Relaxed structures: SnMgO2

Hydrostatic pressure was applied to SnMgO2. The atoms and the lattice relaxed at each pressure.

SnMgO2 (P4mm), unstable to distortion according to a learned potential, relaxed in PBEsol+D3 (SIESTA) (doubtful: it relaxed to a cell whose proportions differ from the given one's by over 8%):
{"group": "P4mm", "cell": {"a": 3.873, "c": 4.414}, "sites": [["Mg", "1a", 0, 0, 0.1546], ["O", "2c", 0, 0.5, 0.0315], ["Sn", "1b", 0.5, 0.5, 0.7824]]}

SnMgO2 (P4mm), at 2 GPa, relaxed in r2SCAN+D3(BJ) (VASP):
{"group": "P4mm", "cell": {"a": 3.79, "c": 4.448}, "sites": [["Mg", "1a", 0, 0, 0.1561], ["O", "2c", 0, 0.5, 0.028], ["Sn", "1b", 0.5, 0.5, 0.7879]]}

SnMgO2 (P4mm), at 2 GPa, relaxed in LDA (VASP):
{"group": "P4mm", "cell": {"a": 3.775, "c": 4.334}, "sites": [["Mg", "1a", 0, 0, 0.1596], ["O", "2c", 0, 0.5, 0.0288], ["Sn", "1b", 0.5, 0.5, 0.7828]]}

SnMgO2 (P4mm), at 2 GPa, relaxed in PBEsol+D3 (SIESTA) (doubtful: it relaxed to a cell whose proportions differ from the given one's by over 8%):
{"group": "P4mm", "cell": {"a": 3.858, "c": 4.185}, "sites": [["Mg", "1a", 0, 0, 0.1637], ["O", "2c", 0, 0.5, 0.0327], ["Sn", "1b", 0.5, 0.5, 0.7708]]}

SnMgO2 (P4mm), at 4 GPa, relaxed in r2SCAN+D3(BJ) (VASP):
{"group": "P4mm", "cell": {"a": 3.772, "c": 4.273}, "sites": [["Mg", "1a", 0, 0, 0.1649], ["O", "2c", 0, 0.5, 0.028], ["Sn", "1b", 0.5, 0.5, 0.779]]}

SnMgO2 (P4mm), at 4 GPa, relaxed in LDA (VASP):
{"group": "P4mm", "cell": {"a": 3.76, "c": 4.149}, "sites": [["Mg", "1a", 0, 0, 0.1685], ["O", "2c", 0, 0.5, 0.0293], ["Sn", "1b", 0.5, 0.5, 0.7729]]}

SnMgO2 (P4mm), at 4 GPa, relaxed in PBEsol+D3 (SIESTA) (doubtful: it relaxed to a cell whose proportions differ from the given one's by over 8%):
{"group": "P4mm", "cell": {"a": 3.846, "c": 4.025}, "sites": [["Mg", "1a", 0, 0, 0.1707], ["O", "2c", 0, 0.5, 0.0337], ["Sn", "1b", 0.5, 0.5, 0.7618]]}

SnMgO2 (P4mm), at 6 GPa, relaxed in r2SCAN+D3(BJ) (VASP):
{"group": "P4mm", "cell": {"a": 3.757, "c": 4.142}, "sites": [["Mg", "1a", 0, 0, 0.1718], ["O", "2c", 0, 0.5, 0.0281], ["Sn", "1b", 0.5, 0.5, 0.7719]]}

SnMgO2 (P4mm), at 6 GPa, relaxed in LDA (VASP):
{"group": "P4mm", "cell": {"a": 3.749, "c": 4.013}, "sites": [["Mg", "1a", 0, 0, 0.1752], ["O", "2c", 0, 0.5, 0.0299], ["Sn", "1b", 0.5, 0.5, 0.7651]]}

SnMgO2 (P4mm), at 6 GPa, relaxed in PBEsol+D3 (SIESTA) (doubtful: it relaxed to a cell whose proportions differ from the given one's by over 8%):
{"group": "P4mm", "cell": {"a": 3.836, "c": 3.892}, "sites": [["Mg", "1a", 0, 0, 0.1772], ["O", "2c", 0, 0.5, 0.0347], ["Sn", "1b", 0.5, 0.5, 0.7533]]}

SnMgO2 (P4mm), at 8 GPa, relaxed in r2SCAN+D3(BJ) (VASP):
{"group": "P4mm", "cell": {"a": 3.745, "c": 4.037}, "sites": [["Mg", "1a", 0, 0, 0.1776], ["O", "2c", 0, 0.5, 0.0282], ["Sn", "1b", 0.5, 0.5, 0.7659]]}

SnMgO2 (P4mm), at 8 GPa, relaxed in LDA (VASP):
{"group": "P4mm", "cell": {"a": 3.74, "c": 3.903}, "sites": [["Mg", "1a", 0, 0, 0.1808], ["O", "2c", 0, 0.5, 0.0305], ["Sn", "1b", 0.5, 0.5, 0.7583]]}

SnMgO2 (P4mm), at 8 GPa, relaxed in PBEsol+D3 (SIESTA) (doubtful: it relaxed to a cell whose proportions differ from the given one's by over 8%):
{"group": "P4mm", "cell": {"a": 3.828, "c": 3.783}, "sites": [["Mg", "1a", 0, 0, 0.183], ["O", "2c", 0, 0.5, 0.0355], ["Sn", "1b", 0.5, 0.5, 0.746]]}
